Crystal record: Sr2HfSnO6 (I4/m)

Sr2HfSnO6 was derived from Sr2HfTiO6 (I4/m; itself made from SrTiO3 by substitution) by replacing Ti by Sn.

VASP relaxed the cell in LDA, with PBE PAW potentials (O, Sr_sv, Sn_d, Hf_pv), a 520 eV cutoff, Gaussian smearing of 0.1 eV. That geometry also served for TASK (GPAW). A copy was also relaxed with the machine-learned potential SevenNet-0.

Computing times, on virtual CPUs of a shared server
Method | k-points | One run
LDA (VASP) | 7×7×7 | not given
TASK (GPAW) | 7×7×7 | 5.1 min on 8 CPUs
SevenNet-0 | n/a | under 1 s on 1 CPU
One run is the wall time to compute the 10-atom cell from scratch, at fixed geometry with those k-points, plus any analysis of its bands, orbitals and charges, which differs between methods.

A machine-learned potential finds that this structure, once disturbed, distorts and gains at least 7 meV per atom.

Tetragonal, I4/m (No. 87), with a = 5.645 Å, c = 8.162 Å
O 8h (0.195, 0.305, 0), 4e (0, 0, 0.250)
Sn 2a (0, 0, 0)
Sr 4d (0, 1/2, 1/4)
Hf 2b (0, 0, 1/2)

Sr has 8 O at 2.57 to 2.82 Å; Hf has 6 O at 2.04 Å; Sn has 6 O at 2.04 Å.

Property | Method and value
Band gap (eV) | LDA gives 4.40, TASK gives 6.07
Formation energy (eV/atom) | LDA gives −3.242, SevenNet-0 gives −2.852
Volume per atom (Å³) | LDA gives 13.00, SevenNet-0 gives 13.84
Harmonic-mean electron mass (m_e) | LDA gives 0.393

In LDA the gap is nearly direct; the valence edge is mainly O p; the conduction edge is mainly O s and Sn s.

At 0 K, SevenNet-0 finds it unstable, with imaginary vibration at the zone centre (down to 80i cm⁻¹).